Computed properties of Nb5Mo4Co (P4/mmm)

The starting structure is a calculated one from the Alexandria database (agm006121472).

How was it computed?
We optimised the atoms and lattice with plane-wave r2SCAN, keeping the symmetry. We then ran the hybrid HSE06 on the result. For comparison we relaxed it with PBEsol and the machine-learned potential PET-OMat-S.

Computing times, on virtual CPUs of a shared Intel Xeon server
Method | k-points | One run
r2SCAN | 10×10×2 | 1.8 min on 1 CPU
PBEsol | 10×10×2 | 63 s on 1 CPU
HSE06 | 10×10×2 | 99 s on 6 CPUs
PET-OMat-S | n/a | under 1 s on 1 CPU
PBEsol+DMFT (w2dynamics) | 12×12×2 | not given
One run is the wall time to compute the 10-atom cell from scratch, at fixed geometry with those k-points, plus any analysis of its bands, orbitals and charges, which differs between methods. DMFT's k-points and times are for primitive cells, which can have fewer atoms, and one run covers its bands and all the iterations of its loop.

The properties listed below are for a state with no moment on Co. HSE06 tends to make a metal's bands too wide and its moments too large, so a GGA is often nearer to measurement. The density of states is a broadened average over interpolated bands, and can be 20% or more from the value at the Fermi level itself.

Where are the atoms?
The crystal is tetragonal (P4/mmm). Its primitive cell in extended XYZ format, in Å:
10
Lattice="3.206 0 0 0 3.206 0 0 0 15.7742" pbc="T T T"
Co 1.603 1.603 7.887
Nb 0 0 0
Nb 0 0 3.234
Nb 0 0 12.54
Nb 0 0 6.405
Nb 0 0 9.369
Mo 1.603 1.603 1.608
Mo 1.603 1.603 14.166
Mo 1.603 1.603 4.852
Mo 1.603 1.603 10.922

What does the calculation predict?
Property | r2SCAN | HSE06 | PBEsol | PET-OMat-S
Formation energy (eV/atom) | −0.076 | n/a | −0.096 | −0.075
Volume per atom (Å³) | 16.21 | n/a | 15.85 | 16.50
Bulk modulus (GPa) | n/a | n/a | 228 | 204
Density of states at E_F (states/eV per atom) | 0.70 | 0.52 | 0.78 | n/a
Shear modulus (GPa) | n/a | n/a | 78 | 58
Debye temperature from elasticity (K) | n/a | n/a | 381 | 333
Highest phonon at Γ (cm⁻¹) | n/a | n/a | 254 | 249

It has no band gap in r2SCAN, and the states at the Fermi level are mainly Nb d and Mo d. It has none in HSE06 either. Dynamical mean-field theory (PBEsol+DMFT in w2dynamics; U = 7.3 eV and J = 0.88 eV on Co d; U = 3.2 eV and J = 0.53 eV on Mo d; U = 3 eV and J = 0.48 eV on Nb d) describes the paramagnet at 600 K. Such results depend on U and J. The paramagnet is a Fermi liquid. It has a mass enhancement of 1.3 and no large unscreened d moment.

What is known of its stability?
At 0 K, PBEsol finds no imaginary vibration at the zone centre.